Relaxed structures: NbWS3Te

In NbWS3Te, one Nb atom in 4 was replaced by Ga, Sb or Ta. All runs used one cell of 24 atoms, in which the atoms and the lattice relaxed.

NbWS3Te (P3m1), relaxed in PBE+D3(BJ) (VASP):
{"group": "P3m1", "cell": {"a": 3.228, "c": 12.759}, "sites": [["Nb", "1c", "2/3", "1/3", 0.7246], ["S", "1a", 0, 0, 0.6029], ["S", "1c", "2/3", "1/3", 0.1373], ["S", "1c", "2/3", "1/3", 0.3801], ["Te", "1a", 0, 0, 0.8964], ["W", "1a", 0, 0, 0.2587]]}

Ga substituting for Nb in NbWS3Te (P3m1), 1 in 4, relaxed in PBE+D3(BJ) (VASP):
24
Lattice="6.5639 0.0219 0.0069 -3.263 5.5426 -0.0303 0.0138 -0.0621 12.9598" pbc="T T T"
Te 3.215 5.525 1.18
Te 1.652 2.923 1.277
Te 3.13 0.197 1.394
Te -1.585 2.79 1.438
Nb 3.331 3.826 3.442
Nb -0.003 3.863 3.44
Nb 5.031 0.876 3.489
Ga 1.582 0.455 4.151
S 1.649 2.625 4.782
S -1.595 2.78 4.96
S 0.274 5.488 5.218
S 3.031 5.38 5.333
S 1.66 0.888 8.049
S 0.032 3.656 8.032
S 3.314 3.66 8.04
S 4.943 0.905 8.062
W 0.016 -0.032 9.597
W 3.3 -0.019 9.599
W -1.61 2.743 9.587
W 1.668 2.753 9.588
S 1.657 0.9 11.136
S 4.938 0.911 11.145
S 0.027 3.678 11.128
S 3.314 3.679 11.125

Sb substituting for Nb in NbWS3Te (P3m1), 1 in 4, relaxed in PBE+D3(BJ) (VASP):
{"group": "P3m1", "cell": {"a": 6.491, "c": 12.986}, "sites": [["Nb", "3d", 0.0028, 0.5014, 0.2691], ["S", "1a", 0, 0, 0.6218], ["S", "1a", 0, 0, 0.8596], ["S", "1c", "2/3", "1/3", 0.387], ["S", "3d", 0.185, 0.37, 0.4035], ["S", "3d", 0.5, 0.0001, 0.8599], ["S", "3d", 0.5005, 0.0009, 0.6222], ["Sb", "1a", 0, 0, 0.2993], ["Te", "1c", "2/3", "1/3", 0.1119], ["Te", "3d", 0.1693, 0.3387, 0.0974], ["W", "1c", "2/3", "1/3", 0.7414], ["W", "3d", 0.1668, 0.3335, 0.7409]]}

Ta substituting for Nb in NbWS3Te (P3m1), 1 in 4, relaxed in PBE+D3(BJ) (VASP):
{"group": "P3m1", "cell": {"a": 6.455, "c": 12.765}, "sites": [["Nb", "3d", 0.5011, 0.0022, 0.2742], ["S", "1a", 0, 0, 0.62], ["S", "1a", 0, 0, 0.8627], ["S", "1c", "2/3", "1/3", 0.3967], ["S", "3d", 0.1669, 0.3339, 0.3973], ["S", "3d", 0.5, 0, 0.8628], ["S", "3d", 0.5, 0, 0.62], ["Ta", "1a", 0, 0, 0.2782], ["Te", "1c", "2/3", "1/3", 0.104], ["Te", "3d", 0.1664, 0.3328, 0.1032], ["W", "1c", "2/3", "1/3", 0.7414], ["W", "3d", 0.1667, 0.3334, 0.7414]]}
